TaNi2AlGe2 (I4mm)

This crystal was built from TaNi2Al3 (P4/mmm) by replacing 66.7% of the Al by Ge in an ordered pattern.

Structure relaxed by r2SCAN in our DFT code. Relaxed separately: the hybrid HSE06 (our DFT code), PBEsol (our DFT code) and the hybrid HSEsol (our DFT code).

Computing times, on virtual CPUs of a shared AMD EPYC server
Method | k-points | One run
r2SCAN (our DFT code) | 7×7×7 | 1.8 min on 1 CPU
r2SCAN (VASP) | 7×7×7 | not given
PBEsol (our DFT code) | 7×7×7 | 59 s on 1 CPU
SCAN (VASP) | 7×7×7 | not given
HSE06 (our DFT code) | 7×7×7 | 66 s on 12 CPUs
HSEsol (our DFT code) | 7×7×7 | 70 s on 12 CPUs
One run is the wall time to compute the 12-atom cell from scratch, at fixed geometry with those k-points, plus any analysis of its bands, orbitals and charges, which differs between methods.

A machine-learned potential finds that this structure, once disturbed, distorts and gains at least 11 meV per atom. The properties listed below are for a state with no moment on Ni. HSE06 tends to make a metal's bands too wide and its moments too large, so a GGA is often nearer to measurement. HSEsol tends to make a metal's bands too wide and its moments too large, so a GGA is often nearer to measurement. HSEsol is HSE06's screened hybrid on PBEsol in place of PBE. The density of states is a broadened average over interpolated bands, and can be 20% or more from the value at the Fermi level itself.

The crystal is tetragonal (I4mm). Its primitive cell in extended XYZ format, in Å:
12
Lattice="-2.8695 2.8695 0 -2.8695 -2.8695 0 2.8695 0 9.858" pbc="T T T"
Al -1.435 -1.435 4.94
Al -1.435 1.435 7.824
Ge -1.435 1.435 4.98
Ge -1.435 -1.435 2
Ge -1.435 1.435 1.984
Ge -1.435 -1.435 7.852
Ni 0 0 3.509
Ni -2.87 0 3.509
Ni 0 0 6.379
Ni -2.87 0 6.379
Ta -2.87 0 9.824
Ta 0 0 9.824

Property | Method and value
Formation energy (eV/atom) | r2SCAN gives −0.155, HSE06 gives −0.247, PBEsol gives −0.238
Volume per atom (Å³) | r2SCAN gives 13.53, HSE06 gives 13.51, PBEsol gives 13.44, HSEsol gives 13.16
Density of states within 0.4 eV of E_F (states/eV per atom) | r2SCAN gives 0.38, HSE06 gives 0.28, PBEsol gives 0.42, HSEsol gives 0.27

It has no band gap in r2SCAN. It has none in HSE06 or HSEsol either. The machine-learned potential SevenNet-l3i5 has no result, as it relaxes the crystal to another structure.

At 0 K, PBEsol finds almost no stiffness against one strain.